Relaxed structures: Hf3N2

Films of Hf3N2 with (11-20) faces were cut to different thicknesses. Each has the bulk's composition, and bare surfaces. The in-plane lattice was held at the bulk's, and all atoms relaxed.

The (11-20) surface of Hf3N2 (R3m), 4.8 Å film, relaxed in PBE (Quantum ESPRESSO):
15
Lattice="8.1635 -0.0001 0 -1.2496 5.389 0 0 0 16.1889" pbc="T T F"
Hf -0.486 2.801 6.489
Hf 4.362 4.051 6.492
N 4.194 0.061 6.635
Hf 2.386 1.245 6.624
N 0.128 4.728 6.601
Hf 5.212 1.306 8.094
N 0.876 2.008 8.094
N 3.582 2.76 8.094
Hf 1.753 4.139 8.094
Hf 6.812 5.33 8.094
N 4.194 0.061 9.554
Hf 2.386 1.245 9.565
N 0.128 4.728 9.588
Hf -0.486 2.801 9.7
Hf 4.362 4.051 9.697

The (11-20) surface of Hf3N2 (R3m), 6.4 Å film, relaxed in PBE (Quantum ESPRESSO):
20
Lattice="8.1635 -0.0001 0 -1.2496 5.389 0 0 0 17.7834" pbc="T T F"
Hf -0.471 2.786 6.49
Hf 4.369 4.038 6.524
Hf 2.395 1.21 6.555
N 0.152 4.717 6.631
N 4.152 0.034 6.664
N 0.837 2.05 8.04
N 3.569 2.775 8.009
Hf 5.189 1.301 8.052
Hf 6.845 5.373 8.069
Hf 1.744 4.158 8.151
Hf 2.368 1.464 9.632
Hf 7.47 2.678 9.715
Hf 4.564 3.995 9.732
N 0.212 4.745 9.744
N 4.194 0.08 9.774
N 3.527 2.728 11.119
N 0.777 2.023 11.152
Hf 1.77 3.905 11.229
Hf 0.154 0.091 11.294
Hf 4.994 1.343 11.26

The (11-20) surface of Hf3N2 (R3m), 8.0 Å film, relaxed in PBE (Quantum ESPRESSO):
25
Lattice="8.1635 -0.0001 0 -1.2496 5.389 0 0 0 19.3778" pbc="T T F"
Hf -0.489 2.81 6.464
Hf 4.371 4.046 6.484
Hf 2.384 1.263 6.592
N 0.158 4.724 6.631
N 4.149 0.029 6.656
N 3.548 2.734 7.972
Hf 5.189 1.273 8.088
N 0.854 2.05 8.056
Hf 1.757 4.153 8.094
Hf 6.835 5.344 8.077
N 4.195 0.065 9.689
Hf 2.366 1.449 9.689
Hf -0.582 2.708 9.689
Hf 4.504 3.921 9.689
N 0.189 4.763 9.689
Hf 5.189 1.273 11.29
N 0.854 2.05 11.322
Hf 1.757 4.153 11.283
Hf 6.835 5.344 11.301
N 3.548 2.734 11.406
N 4.149 0.029 12.721
N 0.158 4.724 12.747
Hf 2.384 1.263 12.786
Hf -0.489 2.81 12.914
Hf 4.371 4.046 12.894

The (11-20) surface of Hf3N2 (R3m), 9.6 Å film, relaxed in PBE (Quantum ESPRESSO):
30
Lattice="8.1635 -0.0001 0 -1.2496 5.389 0 0 0 20.9723" pbc="T T F"
Hf -0.482 2.804 6.472
Hf 4.357 4.022 6.492
Hf 2.391 1.25 6.569
N 0.151 4.725 6.621
N 4.146 0.017 6.654
N 3.548 2.741 7.991
Hf 5.193 1.271 8.073
N 0.855 2.061 8.052
Hf 1.748 4.168 8.111
Hf 6.848 5.367 8.079
N 4.169 0.034 9.681
Hf 2.364 1.471 9.652
Hf -0.626 2.697 9.691
Hf 4.537 3.914 9.717
N 0.204 4.773 9.694
Hf -0.001 0.003 11.281
Hf 5.162 1.22 11.255
N 0.828 2.078 11.278
N 3.545 2.729 11.291
Hf 1.739 4.166 11.32
Hf 2.373 1.473 12.861
Hf 7.473 2.673 12.893
Hf 4.568 3.965 12.899
N 0.23 4.756 12.92
N 4.172 0.047 12.981
N 3.521 2.712 14.319
N 0.776 2.031 14.351
Hf 1.766 3.944 14.403
Hf 0.142 0.11 14.501
Hf 4.981 1.327 14.481
